TaV3O8 (C2/m)

TaV3O8 was modelled from TaNb3O8 (C2/m; itself made from NbO2 by substitution) by replacing Nb by V.

PBE: plane-wave DFT (VASP), gave the structure
CHGNet 0.3.0: machine-learned potential, relaxed for itself
r2SCAN: meta-GGA DFT (VASP), at the PBE geometry

Computing times, on virtual CPUs of a shared server
Method | k-points | One run
PBE (VASP) | 6×6×6 | 2.1 min on 6 CPUs
r2SCAN (VASP) | 6×6×6 | 9.1 min on 12 CPUs
CHGNet 0.3.0 | n/a | under 1 s on 1 CPU
One run is the wall time to compute the 12-atom cell from scratch, at fixed geometry with those k-points, plus any analysis of its bands, orbitals and charges, which differs between methods.

PBE often misses the gap of magnetic compounds like this one. The density of states is a broadened average over interpolated bands, and can be 20% or more from the value at the Fermi level itself. Bulk TaV3O8 was computed with parallel spins. At its relaxed geometry under PBE, one antiparallel start ends about 95 meV per magnetic atom higher, and no other order was tried.

Monoclinic, C2/m (No. 12), with a = 9.304 Å, b = 5.863 Å, c = 4.662 Å, β = 90.3°
O 4i (0.650, 0, 0.299), 8j (0.399, 0.248, 0.201), 4i (0.151, 0, 0.307)
V 4f (1/4, 1/4, 1/2), 2b (0, 1/2, 0)
Ta 2a (0, 0, 0)

Formation energy (eV/atom): PBE gives −2.492
Spin moment per atom (μB): PBE gives 0.33, r2SCAN gives 0.33
Volume per atom (Å³): PBE gives 10.60, CHGNet 0.3.0 gives 10.88
Bulk modulus (GPa): CHGNet 0.3.0 gives 199
Density of states within 0.4 eV of E_F (states/eV per atom): PBE gives 0.53, r2SCAN gives 0.37

It has no band gap in PBE, and the states at the Fermi level are mainly V d.

At 0 K, CHGNet 0.3.0 finds it unstable, with imaginary vibration at the zone centre (down to 42i cm⁻¹).